Cubic RbSrLaWO6 from first principles

RbSrLaWO6 was derived from KSrLaWO6 (F-43m) by replacing K by Rb.

Method
PBE: plane-wave DFT (VASP), gave the structure
HSE06@PBE: hybrid DFT (GPAW), at the PBE geometry
PET-OMat-S: machine-learned potential, relaxed for itself

Computing times, on virtual CPUs of a shared server
Method | k-points | One run
PBE (VASP) | 5×5×5 | not given
r2SCAN (Quantum ESPRESSO) | 5×5×5 | 10 min on 4 CPUs
HSE06@PBE (GPAW) | 3×3×3 | not given
PET-OMat-S | n/a | under 1 s on 1 CPU
One run is the wall time to compute the 10-atom cell from scratch, at fixed geometry with those k-points, plus any analysis of its bands, orbitals and charges, which differs between methods.

A machine-learned potential finds that this structure, once disturbed, distorts and gains at least 32 meV per atom. Spin-orbit coupling is left out of the properties listed below, though the crystal holds W.

Structure
{"space_group": "F-43m (No. 216)", "abc_angstrom": [8.636, 8.636, 8.636], "angles": [90, 90, 90], "sites": [["O", "24f", 0, 0, 0.2749], ["Rb", "4d", 0.25, 0.25, 0.75], ["Sr", "4c", 0.25, 0.25, 0.25], ["La", "4a", 0, 0, 0], ["W", "4b", 0, 0, 0.5]]}

La has 6 O at 2.37 Å; W has 6 O at 1.94 Å.

Properties
Property | Method and value
Band gap (eV) | PBE gives 2.53, HSE06@PBE gives 4.24
Formation energy (eV/atom) | PBE gives −2.624
Volume per atom (Å³) | PBE gives 16.10, PET-OMat-S gives 16.21
Harmonic-mean electron mass (m_e) | PBE gives 0.703
Mean electronic permittivity | PBE gives 4.59
Highest TO phonon at Γ (cm⁻¹) | PBE gives 831, PET-OMat-S gives 825

In PBE the gap is nearly direct; the valence edge is mainly O p; the conduction edge is mainly W d.

Stability
At 0 K, PBE finds it unstable, with imaginary vibration at the zone centre (down to 156i cm⁻¹).